Relaxed structures from a DFT study of Ge on Se's site in MoSe2 (P63/mmc)

They can include metastable forms and reference structures, such as a clean host or a free molecule. Learned potentials proposed many of the starting structures, and made any amorphous part.

A periodic cell (GeMo18Se35, charge -2), relaxed in r2SCAN+rVV10:
54
Lattice="9.916 0 0 4.958 8.5875 0 0 0 13.0926" pbc="T T T"
Se 1.65 0.956 1.627
Se 4.961 0.953 1.625
Se 8.271 0.957 1.627
Se 3.305 3.813 1.625
Se 6.617 3.811 1.623
Se 9.92 3.811 1.626
Se 4.96 6.683 1.623
Se 8.263 6.676 1.627
Se 11.573 6.677 1.624
Mo 3.302 1.899 3.287
Mo 6.611 1.9 3.286
Mo 9.914 1.904 3.295
Mo 4.958 4.767 3.276
Mo 8.264 4.76 3.285
Mo 11.565 4.764 3.286
Mo 6.606 7.632 3.285
Mo 9.915 7.627 3.284
Mo 13.219 7.63 3.284
Se 4.962 0.948 4.948
Se 3.314 3.817 4.942
Se 6.609 3.815 4.943
Se 4.959 6.675 4.944
Se 8.269 6.678 4.943
Se 11.57 6.679 4.947
Se 1.648 0.958 4.966
Se 8.273 0.956 4.968
Se 9.92 3.805 4.963
Ge 9.915 1.902 7.998
Se 3.279 1.904 8.146
Se 6.636 1.907 8.142
Se 11.555 4.745 8.15
Se 4.955 4.766 8.145
Se 13.234 7.648 8.146
Se 8.269 4.748 8.158
Se 6.596 7.643 8.157
Se 9.915 7.629 8.162
Mo 1.653 0.956 9.817
Mo 4.967 0.964 9.806
Mo 8.279 0.961 9.814
Mo 3.316 3.821 9.8
Mo 6.603 3.82 9.802
Mo 9.92 3.815 9.819
Mo 4.96 6.668 9.804
Mo 8.263 6.678 9.812
Mo 11.582 6.679 9.807
Se 3.31 1.91 11.459
Se 6.61 1.912 11.462
Se 9.918 1.906 11.451
Se 4.953 4.762 11.465
Se 8.249 4.762 11.461
Se 11.578 4.767 11.46
Se 6.599 7.621 11.462
Se 9.919 7.631 11.454
Se 13.227 7.625 11.463

A periodic cell (GeMo18Se35), relaxed in r2SCAN+rVV10:
54
Lattice="9.916 0 0 4.958 8.5875 0 0 0 13.0926" pbc="T T T"
Se 1.659 0.952 1.67
Se 4.959 0.956 1.677
Se 8.26 0.952 1.67
Se 3.306 3.816 1.681
Se 6.609 3.816 1.68
Se 9.917 3.822 1.669
Se 4.958 6.676 1.681
Se 8.263 6.679 1.678
Se 11.57 6.679 1.678
Mo 3.3 1.903 3.341
Mo 6.612 1.902 3.34
Mo 9.915 1.906 3.318
Mo 4.954 4.765 3.345
Mo 8.263 4.763 3.338
Mo 11.562 4.766 3.34
Mo 6.606 7.633 3.339
Mo 9.914 7.631 3.336
Mo 13.219 7.634 3.34
Se 1.635 0.965 4.994
Se 4.96 0.955 4.989
Se 8.286 0.966 4.995
Se 3.303 3.814 4.992
Se 6.616 3.813 4.991
Se 9.916 3.797 4.995
Se 4.959 6.682 4.99
Se 8.265 6.679 4.987
Se 11.57 6.68 4.989
Se 3.312 1.907 8.094
Se 6.599 1.906 8.092
Se 4.96 4.771 8.102
Se 8.248 4.783 8.096
Se 11.574 4.777 8.095
Se 6.615 7.614 8.093
Se 9.912 7.63 8.122
Se 13.215 7.623 8.092
Ge 9.922 1.912 8.237
Mo 1.715 0.916 9.748
Mo 8.219 0.929 9.742
Mo 3.31 3.819 9.746
Mo 6.614 3.815 9.749
Mo 9.915 3.892 9.748
Mo 4.96 6.683 9.748
Mo 4.964 0.976 9.759
Mo 8.252 6.674 9.766
Mo 11.592 6.675 9.76
Se 9.92 1.91 11.342
Se 3.316 1.917 11.422
Se 6.605 1.917 11.424
Se 4.957 4.768 11.406
Se 8.244 4.774 11.427
Se 11.585 4.774 11.422
Se 6.604 7.613 11.426
Se 9.915 7.63 11.408
Se 13.228 7.621 11.423

A periodic cell (GeMo18Se35, atomic moments summing to 1.6 μB), relaxed in r2SCAN+rVV10:
54
Lattice="9.916 0 0 4.958 8.5875 0 0 0 13.0926" pbc="T T T"
Se 1.657 0.953 1.635
Se 4.961 0.955 1.64
Se 8.263 0.953 1.637
Se 3.308 3.817 1.64
Se 6.613 3.817 1.64
Se 9.918 3.82 1.635
Se 4.96 6.679 1.64
Se 8.264 6.679 1.639
Se 11.572 6.68 1.64
Mo 3.302 1.904 3.299
Mo 6.611 1.905 3.3
Mo 9.916 1.905 3.289
Mo 4.957 4.767 3.299
Mo 8.263 4.765 3.298
Mo 11.566 4.766 3.299
Mo 6.608 7.631 3.298
Mo 9.914 7.63 3.298
Mo 13.221 7.631 3.3
Se 1.644 0.96 4.956
Se 4.96 0.954 4.952
Se 8.278 0.961 4.957
Se 3.307 3.817 4.953
Se 6.614 3.817 4.954
Se 9.918 3.805 4.956
Se 4.961 6.679 4.954
Se 8.265 6.679 4.953
Se 11.57 6.679 4.952
Ge 9.865 1.864 8.027
Se 3.297 1.918 8.105
Se 6.601 1.901 8.096
Se 4.961 4.771 8.123
Se 8.279 4.752 8.12
Se 11.573 4.753 8.107
Se 9.91 7.627 8.124
Se 13.211 7.628 8.097
Se 6.606 7.654 8.119
Mo 1.683 0.99 9.783
Mo 4.959 0.965 9.771
Mo 8.248 0.95 9.759
Mo 3.299 3.81 9.771
Mo 6.621 3.796 9.762
Mo 9.957 3.825 9.787
Mo 4.948 6.697 9.76
Mo 8.261 6.678 9.773
Mo 11.579 6.672 9.771
Se 3.318 1.913 11.448
Se 6.605 1.91 11.435
Se 9.913 1.904 11.406
Se 4.968 4.775 11.409
Se 8.266 4.764 11.431
Se 11.581 4.775 11.449
Se 6.607 7.638 11.428
Se 9.912 7.627 11.421
Se 13.223 7.625 11.433

A periodic cell (GeMo18Se35, charge +2), relaxed in r2SCAN+rVV10:
54
Lattice="9.916 0 0 4.958 8.5875 0 0 0 13.0926" pbc="T T T"
Se 1.659 0.95 1.655
Se 4.959 0.955 1.663
Se 8.261 0.951 1.657
Se 3.304 3.812 1.664
Se 6.611 3.811 1.663
Se 9.917 3.821 1.654
Se 4.957 6.675 1.664
Se 8.263 6.679 1.663
Se 11.571 6.678 1.663
Mo 3.3 1.9 3.329
Mo 6.61 1.899 3.328
Mo 9.916 1.904 3.306
Mo 4.954 4.761 3.326
Mo 8.259 4.763 3.322
Mo 11.561 4.763 3.326
Mo 6.602 7.629 3.323
Mo 9.913 7.629 3.322
Mo 13.217 7.632 3.328
Se 1.635 0.964 4.966
Se 4.962 0.952 4.971
Se 8.288 0.966 4.971
Se 3.307 3.817 4.967
Se 6.616 3.814 4.967
Se 9.916 3.799 4.965
Se 4.96 6.679 4.965
Se 8.265 6.679 4.964
Se 11.569 6.68 4.968
Ge 9.937 1.955 7.861
Se 3.254 1.879 8.113
Se 6.677 1.918 8.13
Se 4.954 4.771 8.115
Se 8.249 4.774 8.076
Se 11.539 4.754 8.098
Se 6.596 7.61 8.067
Se 9.915 7.635 8.098
Se 13.258 7.639 8.108
Mo 4.967 0.967 9.741
Mo 3.286 3.811 9.741
Mo 9.858 3.816 9.747
Mo 8.257 6.681 9.748
Mo 11.577 6.682 9.743
Mo 1.566 0.876 9.759
Mo 8.399 0.965 9.768
Mo 6.644 3.848 9.752
Mo 4.991 6.71 9.761
Se 3.281 1.892 11.389
Se 6.64 1.903 11.391
Se 4.951 4.766 11.405
Se 8.254 4.781 11.442
Se 11.553 4.766 11.401
Se 9.92 7.643 11.399
Se 13.212 7.64 11.412
Se 9.929 1.921 11.454
Se 6.622 7.625 11.454

A periodic cell (GeMo18Se35, charge -1, atomic moments summing to 0.7 μB), relaxed in r2SCAN+rVV10:
54
Lattice="9.916 0 0 4.958 8.5875 0 0 0 13.0926" pbc="T T T"
Se 1.659 0.95 1.642
Se 8.268 0.95 1.642
Se 4.963 0.951 1.645
Se 3.309 3.811 1.646
Se 6.616 3.811 1.645
Se 9.922 3.814 1.641
Se 4.962 6.675 1.646
Se 8.267 6.675 1.645
Se 11.575 6.675 1.645
Mo 3.304 1.897 3.306
Mo 6.613 1.897 3.306
Mo 9.917 1.9 3.299
Mo 4.958 4.761 3.305
Mo 8.265 4.759 3.304
Mo 11.567 4.761 3.306
Mo 6.61 7.627 3.305
Mo 9.917 7.625 3.304
Mo 13.222 7.627 3.306
Se 4.964 0.949 4.963
Se 1.648 0.955 4.97
Se 8.28 0.956 4.971
Se 3.31 3.811 4.963
Se 6.617 3.811 4.962
Se 9.921 3.801 4.97
Se 4.963 6.675 4.962
Se 8.269 6.675 4.961
Se 11.574 6.675 4.963
Se 3.288 1.895 8.127
Se 6.607 1.897 8.125
Ge 9.91 1.899 8.13
Se 4.948 4.759 8.129
Se 8.249 4.757 8.134
Se 11.556 4.753 8.129
Se 6.598 7.618 8.132
Se 9.904 7.619 8.148
Se 13.215 7.625 8.125
Mo 1.677 0.926 9.793
Mo 8.242 0.937 9.787
Mo 4.958 0.959 9.791
Mo 3.306 3.811 9.781
Mo 6.599 3.81 9.784
Mo 9.909 3.845 9.794
Mo 4.951 6.665 9.783
Mo 8.249 6.667 9.797
Mo 11.577 6.669 9.792
Se 3.306 1.905 11.448
Se 9.911 1.898 11.405
Se 4.945 4.755 11.444
Se 11.574 4.761 11.448
Se 9.908 7.621 11.439
Se 13.219 7.614 11.449
Se 6.598 1.905 11.45
Se 8.236 4.758 11.452
Se 6.592 7.605 11.451

A periodic cell (GeMo18Se35, charge +1, atomic moments summing to 0.8 μB), relaxed in r2SCAN+rVV10:
54
Lattice="9.916 0 0 4.958 8.5875 0 0 0 13.0926" pbc="T T T"
Se 1.658 0.95 1.645
Se 8.261 0.951 1.645
Se 9.917 3.82 1.643
Se 4.959 0.955 1.653
Se 3.304 3.813 1.654
Se 6.61 3.812 1.653
Se 4.958 6.675 1.654
Se 8.264 6.678 1.653
Se 11.57 6.677 1.653
Mo 3.299 1.9 3.317
Mo 6.611 1.9 3.317
Mo 9.914 1.905 3.295
Mo 4.953 4.762 3.317
Mo 8.261 4.761 3.313
Mo 11.561 4.763 3.316
Mo 6.605 7.631 3.313
Mo 9.913 7.63 3.312
Mo 13.218 7.632 3.316
Se 1.634 0.964 4.965
Se 4.96 0.954 4.963
Se 8.288 0.966 4.966
Se 3.304 3.814 4.963
Se 6.615 3.813 4.962
Se 9.916 3.796 4.965
Se 4.959 6.68 4.96
Se 8.265 6.678 4.958
Se 11.57 6.679 4.962
Ge 9.949 1.954 8.039
Se 3.286 1.894 8.108
Se 6.638 1.908 8.116
Se 4.957 4.771 8.106
Se 8.244 4.785 8.091
Se 11.559 4.773 8.099
Se 6.606 7.607 8.087
Se 9.917 7.636 8.108
Se 13.238 7.63 8.103
Mo 3.303 3.821 9.745
Mo 9.887 3.842 9.739
Mo 1.628 0.896 9.751
Mo 8.309 0.938 9.763
Mo 4.965 0.969 9.753
Mo 6.622 3.833 9.754
Mo 4.973 6.688 9.759
Mo 8.266 6.686 9.763
Mo 11.582 6.683 9.755
Se 3.293 1.904 11.404
Se 6.622 1.909 11.413
Se 9.923 1.913 11.401
Se 4.953 4.763 11.414
Se 8.247 4.776 11.433
Se 11.568 4.767 11.41
Se 6.612 7.614 11.443
Se 9.921 7.639 11.412
Se 13.224 7.626 11.429

A periodic cell (GeMo18Se35, charge +1, atomic moments summing to 2.5 μB), relaxed in r2SCAN+rVV10:
54
Lattice="9.916 0 0 4.958 8.5875 0 0 0 13.0926" pbc="T T T"
Se 1.658 0.952 1.646
Se 8.262 0.952 1.646
Se 6.612 3.815 1.65
Se 9.918 3.82 1.645
Se 4.959 6.678 1.65
Se 4.959 0.954 1.652
Se 3.306 3.816 1.651
Se 8.265 6.679 1.652
Se 11.57 6.679 1.652
Mo 3.301 1.904 3.313
Mo 6.61 1.904 3.311
Mo 9.915 1.905 3.297
Mo 4.955 4.766 3.31
Mo 8.261 4.763 3.309
Mo 11.566 4.765 3.312
Mo 6.606 7.63 3.309
Mo 9.914 7.629 3.311
Mo 13.219 7.63 3.31
Se 1.641 0.961 4.959
Se 4.961 0.954 4.962
Se 8.279 0.962 4.96
Se 3.308 3.817 4.961
Se 6.613 3.817 4.96
Se 9.917 3.8 4.959
Se 4.96 6.679 4.96
Se 8.265 6.678 4.96
Se 11.572 6.68 4.962
Ge 9.905 1.899 7.836
Se 3.277 1.903 8.108
Se 6.635 1.909 8.105
Se 11.552 4.745 8.108
Se 4.961 4.771 8.124
Se 8.272 4.751 8.104
Se 6.6 7.646 8.104
Se 9.911 7.627 8.109
Se 13.235 7.649 8.105
Mo 1.627 0.963 9.786
Mo 4.962 0.962 9.756
Mo 8.307 0.978 9.775
Mo 3.289 3.808 9.761
Mo 6.64 3.808 9.761
Mo 9.912 3.792 9.788
Mo 4.965 6.708 9.761
Mo 8.26 6.677 9.765
Mo 11.578 6.677 9.757
Se 3.306 1.902 11.428
Se 6.615 1.899 11.425
Se 4.964 4.774 11.405
Se 8.267 4.771 11.44
Se 11.565 4.771 11.43
Se 6.614 7.635 11.439
Se 9.917 7.631 11.409
Se 13.217 7.639 11.425
Se 9.916 1.906 11.451

A periodic cell (GeMo38Se75, charge -2), relaxed in r2SCAN+rVV10:
114
Lattice="-11.5687 -8.5875 0 -13.2214 5.725 0 -6.6107 0 -13.0926" pbc="T T T"
Se -16.532 -7.632 -11.459
Se -24.792 -4.772 -11.467
Se -21.483 -4.773 -11.462
Se -18.18 -4.776 -11.459
Se -14.877 -4.773 -11.462
Se -26.447 -1.908 -11.463
Se -23.139 -1.909 -11.466
Se -19.832 -1.913 -11.463
Se -16.528 -1.912 -11.463
Se -13.222 -1.909 -11.465
Se -9.914 -1.906 -11.463
Se -24.791 0.954 -11.465
Se -21.485 0.953 -11.465
Se -18.18 0.953 -11.466
Se -14.875 0.954 -11.466
Se -11.566 0.955 -11.465
Se -8.261 0.955 -11.46
Se -19.833 3.819 -11.461
Se -16.531 3.818 -11.463
Mo -18.181 -6.68 -9.792
Mo -14.878 -6.681 -9.801
Mo -26.445 -3.817 -9.805
Mo -23.14 -3.817 -9.807
Mo -19.831 -3.82 -9.801
Mo -16.53 -3.82 -9.801
Mo -13.222 -3.817 -9.806
Mo -24.792 -0.955 -9.805
Mo -21.486 -0.956 -9.805
Mo -18.18 -0.956 -9.804
Mo -14.875 -0.955 -9.805
Mo -11.569 -0.954 -9.804
Mo -8.264 -0.952 -9.8
Mo -23.138 1.908 -9.805
Mo -19.833 1.907 -9.806
Mo -16.528 1.908 -9.805
Mo -13.222 1.907 -9.806
Mo -9.914 1.907 -9.801
Mo -18.181 4.773 -9.801
Se -16.533 -7.631 -8.126
Se -21.488 -4.771 -8.142
Se -18.18 -4.778 -8.126
Se -14.873 -4.77 -8.142
Se -11.57 -4.771 -8.145
Se -26.445 -1.91 -8.143
Se -23.139 -1.91 -8.146
Se -19.832 -1.91 -8.143
Se -16.529 -1.909 -8.143
Se -13.222 -1.909 -8.145
Se -9.918 -1.908 -8.143
Se -21.485 0.953 -8.145
Se -18.18 0.953 -8.145
Se -14.875 0.954 -8.145
Se -11.569 0.953 -8.143
Se -8.259 0.957 -8.126
Se -19.833 3.814 -8.141
Se -16.527 3.817 -8.143
Se -13.223 3.816 -8.146
Ge -18.182 -6.68 -5.071
Se -14.908 -6.677 -4.933
Se -11.579 -6.674 -4.941
Se -23.145 -3.815 -4.939
Se -19.819 -3.846 -4.933
Se -16.542 -3.845 -4.933
Se -13.218 -3.812 -4.939
Se -9.908 -3.811 -4.941
Se -21.486 -0.964 -4.941
Se -18.18 -0.97 -4.934
Se -14.873 -0.959 -4.939
Se -11.556 -0.945 -4.934
Se -8.245 -0.927 -4.933
Se -4.977 -0.929 -4.933
Se -19.832 1.902 -4.939
Se -16.534 1.909 -4.94
Se -13.219 1.913 -4.939
Se -9.885 1.912 -4.933
Se -14.89 4.778 -4.934
Mo -13.226 -7.626 -3.278
Mo -21.496 -4.765 -3.279
Mo -18.18 -4.781 -3.257
Mo -14.865 -4.765 -3.28
Mo -11.564 -4.766 -3.283
Mo -8.263 -4.778 -3.283
Mo -23.146 -1.906 -3.283
Mo -19.838 -1.915 -3.277
Mo -16.522 -1.913 -3.277
Mo -13.213 -1.904 -3.282
Mo -9.909 -1.908 -3.277
Mo -6.611 -1.92 -3.279
Mo -18.181 0.945 -3.281
Mo -14.875 0.954 -3.284
Mo -11.568 0.962 -3.277
Mo -8.256 0.96 -3.256
Mo -4.968 0.958 -3.257
Mo -16.535 3.814 -3.277
Mo -13.23 3.822 -3.281
Se -14.87 -6.666 -1.614
Se -11.572 -6.673 -1.624
Se -23.149 -3.811 -1.621
Se -19.847 -3.819 -1.614
Se -16.513 -3.818 -1.614
Se -13.214 -3.811 -1.622
Se -9.911 -3.818 -1.624
Se -6.611 -3.828 -1.622
Se -21.49 -0.959 -1.623
Se -18.18 -0.965 -1.624
Se -14.869 -0.953 -1.625
Se -8.255 -0.965 -1.614
Se -4.967 -0.967 -1.614
Se -11.561 -0.948 -1.624
Se -16.53 1.902 -1.624
Se -13.227 1.913 -1.624
Se -9.924 1.922 -1.613
Se -6.611 1.908 -1.613
Se -14.885 4.776 -1.623

A periodic cell (GeMo38Se75), relaxed in r2SCAN+rVV10:
114
Lattice="-11.5687 -8.5875 0 -13.2214 5.725 0 -6.6107 0 -13.0926" pbc="T T T"
Se -16.525 -7.634 -11.506
Se -24.789 -4.77 -11.519
Se -21.481 -4.772 -11.507
Se -18.18 -4.768 -11.506
Se -14.878 -4.771 -11.506
Se -26.447 -1.905 -11.513
Se -23.137 -1.908 -11.516
Se -19.832 -1.912 -11.511
Se -16.529 -1.912 -11.512
Se -13.221 -1.909 -11.517
Se -9.911 -1.905 -11.513
Se -24.791 0.956 -11.516
Se -21.483 0.956 -11.514
Se -18.182 0.954 -11.515
Se -14.873 0.956 -11.522
Se -11.565 0.958 -11.517
Se -8.264 0.954 -11.508
Se -19.832 3.821 -11.506
Se -16.531 3.821 -11.512
Mo -18.18 -6.679 -9.853
Mo -26.442 -3.817 -9.856
Mo -23.138 -3.817 -9.853
Mo -13.222 -3.815 -9.853
Mo -24.791 -0.953 -9.856
Mo -21.486 -0.954 -9.854
Mo -18.18 -0.953 -9.852
Mo -14.874 -0.952 -9.859
Mo -11.569 -0.953 -9.857
Mo -23.138 1.91 -9.856
Mo -19.833 1.909 -9.85
Mo -16.526 1.908 -9.858
Mo -13.222 1.909 -9.859
Mo -14.876 -6.679 -9.843
Mo -19.832 -3.817 -9.842
Mo -16.529 -3.817 -9.842
Mo -8.263 -0.951 -9.843
Mo -9.915 1.908 -9.845
Mo -18.18 4.773 -9.842
Se -16.536 -7.626 -8.181
Se -21.488 -4.77 -8.19
Se -18.18 -4.782 -8.182
Se -14.87 -4.768 -8.19
Se -11.568 -4.771 -8.197
Se -26.437 -1.91 -8.195
Se -23.138 -1.907 -8.197
Se -19.834 -1.903 -8.193
Se -16.524 -1.902 -8.195
Se -13.222 -1.904 -8.198
Se -9.921 -1.909 -8.196
Se -21.488 0.954 -8.196
Se -18.176 0.956 -8.196
Se -14.873 0.955 -8.2
Se -11.574 0.954 -8.197
Se -8.255 0.961 -8.182
Se -19.833 3.816 -8.188
Se -16.522 3.814 -8.196
Se -13.222 3.815 -8.197
Se -14.842 -6.673 -5.007
Se -11.56 -6.674 -4.99
Se -23.154 -3.806 -4.991
Se -19.851 -3.792 -5.007
Se -16.504 -3.792 -5.007
Se -13.206 -3.806 -4.99
Se -9.919 -3.824 -4.991
Se -18.177 -0.956 -4.985
Se -11.567 -0.952 -4.983
Se -8.275 -0.984 -5.006
Se -4.947 -0.987 -5.006
Se -21.492 -0.947 -4.991
Se -14.862 -0.945 -4.988
Se -19.832 1.891 -4.989
Se -16.524 1.896 -4.988
Se -13.233 1.915 -4.988
Se -9.95 1.916 -5.005
Se -14.877 4.772 -4.985
Ge -18.18 -6.683 -4.797
Mo -18.178 -4.675 -3.351
Mo -13.208 -7.622 -3.331
Mo -21.495 -4.763 -3.346
Mo -14.863 -4.764 -3.345
Mo -11.564 -4.772 -3.327
Mo -8.268 -4.773 -3.328
Mo -23.138 -1.902 -3.328
Mo -19.847 -1.902 -3.333
Mo -16.508 -1.902 -3.331
Mo -13.216 -1.903 -3.326
Mo -9.914 -1.925 -3.329
Mo -6.611 -1.919 -3.345
Mo -18.176 0.948 -3.329
Mo -8.347 0.906 -3.346
Mo -4.875 0.905 -3.349
Mo -14.873 0.955 -3.325
Mo -11.583 0.967 -3.329
Mo -16.528 3.8 -3.33
Mo -13.228 3.82 -3.329
Se -6.611 1.908 -1.777
Se -14.854 -6.666 -1.669
Se -11.564 -6.678 -1.664
Se -23.138 -3.815 -1.674
Se -19.853 -3.805 -1.671
Se -16.506 -3.805 -1.669
Se -13.222 -3.816 -1.672
Se -9.917 -3.821 -1.664
Se -6.61 -3.817 -1.674
Se -21.487 -0.95 -1.666
Se -18.179 -0.962 -1.674
Se -14.866 -0.951 -1.664
Se -8.263 -0.979 -1.667
Se -4.958 -0.979 -1.668
Se -11.563 -0.949 -1.671
Se -16.528 1.901 -1.665
Se -13.228 1.916 -1.664
Se -9.938 1.923 -1.668
Se -14.88 4.775 -1.673

A periodic cell (GeMo38Se75, charge -1, atomic moments summing to 0.7 μB), relaxed in r2SCAN+rVV10:
114
Lattice="-11.5687 -8.5875 0 -13.2214 5.725 0 -6.6107 0 -13.0926" pbc="T T T"
Se -16.526 -7.632 -11.466
Se -24.79 -4.77 -11.473
Se -21.482 -4.771 -11.467
Se -18.179 -4.77 -11.466
Se -14.875 -4.77 -11.466
Se -26.444 -1.906 -11.469
Se -23.137 -1.907 -11.471
Se -19.831 -1.91 -11.469
Se -16.527 -1.91 -11.469
Se -13.22 -1.907 -11.471
Se -9.913 -1.905 -11.469
Se -24.79 0.956 -11.47
Se -21.484 0.956 -11.47
Se -18.18 0.955 -11.471
Se -14.873 0.956 -11.473
Se -11.566 0.957 -11.471
Se -8.263 0.955 -11.466
Se -19.832 3.82 -11.466
Se -16.529 3.819 -11.469
Mo -18.179 -6.678 -9.807
Mo -14.875 -6.678 -9.804
Mo -26.442 -3.815 -9.81
Mo -23.137 -3.816 -9.81
Mo -19.83 -3.817 -9.804
Mo -16.527 -3.816 -9.804
Mo -13.22 -3.815 -9.809
Mo -24.79 -0.953 -9.81
Mo -21.484 -0.953 -9.81
Mo -18.179 -0.953 -9.809
Mo -14.873 -0.953 -9.811
Mo -11.568 -0.952 -9.81
Mo -8.262 -0.951 -9.804
Mo -23.137 1.91 -9.81
Mo -19.831 1.91 -9.809
Mo -16.526 1.91 -9.811
Mo -13.22 1.91 -9.812
Mo -9.914 1.91 -9.805
Mo -18.179 4.773 -9.804
Se -23.137 -1.907 -8.151
Se -13.221 -1.906 -8.15
Se -21.484 0.955 -8.15
Se -18.178 0.956 -8.15
Se -14.873 0.956 -8.152
Se -13.221 3.817 -8.151
Se -16.531 -7.629 -8.14
Se -21.486 -4.769 -8.147
Se -18.178 -4.776 -8.14
Se -14.872 -4.768 -8.147
Se -11.568 -4.769 -8.15
Se -26.441 -1.908 -8.149
Se -19.831 -1.906 -8.149
Se -16.525 -1.905 -8.149
Se -9.917 -1.907 -8.149
Se -11.57 0.955 -8.15
Se -8.257 0.959 -8.14
Se -19.831 3.817 -8.146
Se -16.524 3.817 -8.15
Se -14.889 -6.679 -4.955
Se -11.582 -6.679 -4.952
Se -23.158 -3.816 -4.951
Se -19.843 -3.826 -4.955
Se -16.535 -3.826 -4.954
Se -13.223 -3.814 -4.951
Se -9.923 -3.82 -4.953
Se -21.498 -0.962 -4.952
Se -14.879 -0.959 -4.951
Se -8.268 -0.955 -4.954
Se -4.973 -0.958 -4.955
Se -19.842 1.894 -4.951
Se -16.539 1.9 -4.951
Se -13.234 1.908 -4.95
Se -9.923 1.909 -4.953
Ge -18.191 -6.684 -4.917
Se -18.188 -0.968 -4.946
Se -11.571 -0.952 -4.945
Se -14.893 4.771 -4.947
Mo -13.23 -7.63 -3.29
Mo -21.506 -4.768 -3.297
Mo -14.874 -4.768 -3.297
Mo -11.575 -4.773 -3.293
Mo -8.275 -4.78 -3.293
Mo -18.189 -4.737 -3.284
Mo -23.152 -1.909 -3.293
Mo -19.85 -1.914 -3.291
Mo -16.527 -1.913 -3.289
Mo -13.225 -1.908 -3.291
Mo -9.92 -1.919 -3.289
Mo -6.621 -1.925 -3.297
Mo -18.189 0.943 -3.293
Mo -14.884 0.95 -3.292
Mo -8.306 0.93 -3.282
Mo -4.936 0.93 -3.284
Mo -11.583 0.959 -3.289
Mo -16.542 3.805 -3.29
Mo -13.238 3.816 -3.292
Se -6.621 1.905 -1.672
Se -14.871 -6.669 -1.626
Se -11.579 -6.679 -1.632
Se -23.155 -3.817 -1.634
Se -19.862 -3.816 -1.626
Se -16.517 -3.815 -1.626
Se -13.226 -3.817 -1.634
Se -9.924 -3.823 -1.632
Se -6.62 -3.828 -1.634
Se -21.498 -0.959 -1.633
Se -18.189 -0.966 -1.635
Se -14.877 -0.956 -1.632
Se -11.572 -0.953 -1.634
Se -8.268 -0.978 -1.624
Se -4.973 -0.979 -1.626
Se -16.538 1.898 -1.633
Se -13.236 1.909 -1.632
Se -9.941 1.92 -1.625
Se -14.892 4.771 -1.635

A periodic cell (GeMo18Se35, charge +1, net moment 3 μB), relaxed in HSE06:
54
Lattice="9.916 0 0 4.958 8.5875 0 0 0 13.0926" pbc="T T T"
Se 1.657 0.951 1.667
Se 4.958 0.953 1.674
Se 8.26 0.951 1.668
Se 3.304 3.815 1.673
Se 6.611 3.814 1.671
Se 9.917 3.819 1.666
Se 4.957 6.677 1.671
Se 8.264 6.678 1.673
Se 11.569 6.678 1.673
Mo 3.301 1.904 3.313
Mo 6.61 1.904 3.311
Mo 9.915 1.905 3.297
Mo 4.955 4.766 3.31
Mo 8.261 4.764 3.309
Mo 11.566 4.765 3.312
Mo 6.606 7.63 3.309
Mo 9.914 7.63 3.311
Mo 13.219 7.63 3.31
Se 1.639 0.96 4.938
Se 4.96 0.953 4.941
Se 8.277 0.961 4.938
Se 3.307 3.817 4.939
Se 6.611 3.816 4.939
Se 9.916 3.8 4.938
Se 4.958 6.678 4.938
Se 8.264 6.678 4.938
Se 11.57 6.679 4.941
Ge 9.907 1.9 7.857
Se 3.278 1.904 8.13
Se 6.636 1.909 8.127
Se 11.553 4.746 8.129
Se 4.962 4.772 8.145
Se 8.273 4.752 8.126
Se 6.602 7.647 8.125
Se 9.912 7.628 8.13
Se 13.236 7.65 8.127
Mo 1.627 0.963 9.786
Mo 4.962 0.962 9.756
Mo 8.306 0.978 9.775
Mo 3.289 3.807 9.761
Mo 6.64 3.807 9.761
Mo 9.911 3.791 9.788
Mo 4.965 6.707 9.761
Mo 8.26 6.676 9.765
Mo 11.578 6.677 9.757
Se 3.307 1.903 11.406
Se 6.616 1.9 11.403
Se 9.917 1.907 11.43
Se 4.965 4.775 11.383
Se 8.268 4.772 11.419
Se 11.566 4.772 11.409
Se 6.615 7.636 11.417
Se 9.918 7.632 11.387
Se 13.219 7.64 11.404

A periodic cell (GeMo18Se35), relaxed in HSE06:
54
Lattice="9.916 0 0 4.958 8.5875 0 0 0 13.0926" pbc="T T T"
Se 1.659 0.951 1.673
Se 4.959 0.956 1.679
Se 8.26 0.951 1.673
Se 3.305 3.816 1.682
Se 6.609 3.817 1.682
Se 9.916 3.823 1.672
Se 4.958 6.676 1.682
Se 8.263 6.679 1.68
Se 11.57 6.679 1.679
Mo 3.3 1.903 3.318
Mo 6.609 1.903 3.317
Mo 9.913 1.905 3.299
Mo 4.952 4.764 3.322
Mo 8.26 4.764 3.317
Mo 11.562 4.765 3.318
Mo 6.605 7.63 3.317
Mo 9.912 7.63 3.315
Mo 13.218 7.631 3.318
Se 4.959 0.954 4.949
Se 8.265 6.679 4.948
Se 11.569 6.679 4.949
Se 1.639 0.962 4.951
Se 8.28 0.963 4.951
Se 3.302 3.814 4.953
Se 6.614 3.813 4.952
Se 9.916 3.802 4.952
Se 4.958 6.681 4.952
Se 3.324 1.908 8.124
Se 6.591 1.908 8.123
Se 4.962 4.773 8.14
Se 8.243 4.793 8.121
Se 11.581 4.788 8.123
Se 6.621 7.605 8.12
Se 13.213 7.615 8.122
Se 9.911 7.629 8.161
Ge 9.922 1.911 8.377
Mo 1.754 0.895 9.774
Mo 8.181 0.907 9.773
Mo 4.965 0.98 9.777
Mo 3.307 3.818 9.764
Mo 6.621 3.815 9.766
Mo 9.917 3.937 9.773
Mo 4.962 6.691 9.766
Mo 8.245 6.67 9.783
Mo 11.596 6.673 9.778
Se 9.921 1.911 11.308
Se 3.326 1.921 11.425
Se 6.594 1.92 11.428
Se 4.958 4.769 11.396
Se 8.239 4.781 11.43
Se 11.593 4.781 11.425
Se 6.608 7.604 11.431
Se 9.914 7.63 11.398
Se 13.225 7.61 11.427
